Tetragonal Y5In from first principles

This crystal was modelled from Y5Zn (P4/mmm) by replacing Zn by In.

Method
Structure relaxed by PBEsol in a DFT program. Relaxed separately: the hybrid HSE06, the machine-learned potential SevenNet-0 and r2SCAN.

Computing times, on virtual CPUs of a shared AMD EPYC server
Method | k-points | One run
PBEsol | 11×11×3 | 26 s on 1 CPU
r2SCAN | 11×11×3 | 30 s on 1 CPU
HSE06 | 9×9×3 | 42 s on 6 CPUs
HISS | 9×9×3 | 38 s on 6 CPUs
SevenNet-0 | n/a | under 1 s on 1 CPU
One run is the wall time to compute the 6-atom cell from scratch, at fixed geometry with those k-points, plus any analysis of its bands, orbitals and charges, which differs between methods.

HSE06 tends to make a metal's bands too wide and its moments too large, so a GGA is often nearer to measurement. The density of states is a broadened average over interpolated bands, and can be 20% or more from the value at the Fermi level itself.

Structure
data_Y5In
_symmetry_space_group_name_H-M 'P4/mmm'
_symmetry_Int_Tables_number 123
_cell_length_a 3.532
_cell_length_b 3.532
_cell_length_c 14.111
_cell_angle_alpha 90
_cell_angle_beta 90
_cell_angle_gamma 90
loop_
_atom_site_label
_atom_site_fract_x
_atom_site_fract_y
_atom_site_fract_z
In1 0.5 0.5 0.5
Y1 0 0 0
Y2 0 0 0.3537
Y3 0.5 0.5 0.1755

Properties
Formation energy (eV/atom): PBEsol gives −0.176, HSE06 gives −0.182, SevenNet-0 gives −0.187, r2SCAN gives −0.191
Volume per atom (Å³): PBEsol gives 29.33, HSE06 gives 31.44, SevenNet-0 gives 30.86, r2SCAN gives 31.23
Bulk modulus (GPa): PBEsol gives 47, HSE06 gives 43, SevenNet-0 gives 44, r2SCAN gives 43
Density of states at E_F (states/eV per atom): PBEsol gives 1.27, HSE06 gives 1.11, r2SCAN gives 1.32
Shear modulus (GPa): PBEsol gives 27, HSE06 gives 21, SevenNet-0 gives 6, r2SCAN gives 22
Debye temperature from elasticity (K): PBEsol gives 241, HSE06 gives 220, SevenNet-0 gives 116, r2SCAN gives 220

It has no band gap in PBEsol, and the states at the Fermi level are mainly Y d. It has none in HSE06 or HISS either.

Stability
At 0 K, PBEsol finds no imaginary vibration at the zone centre.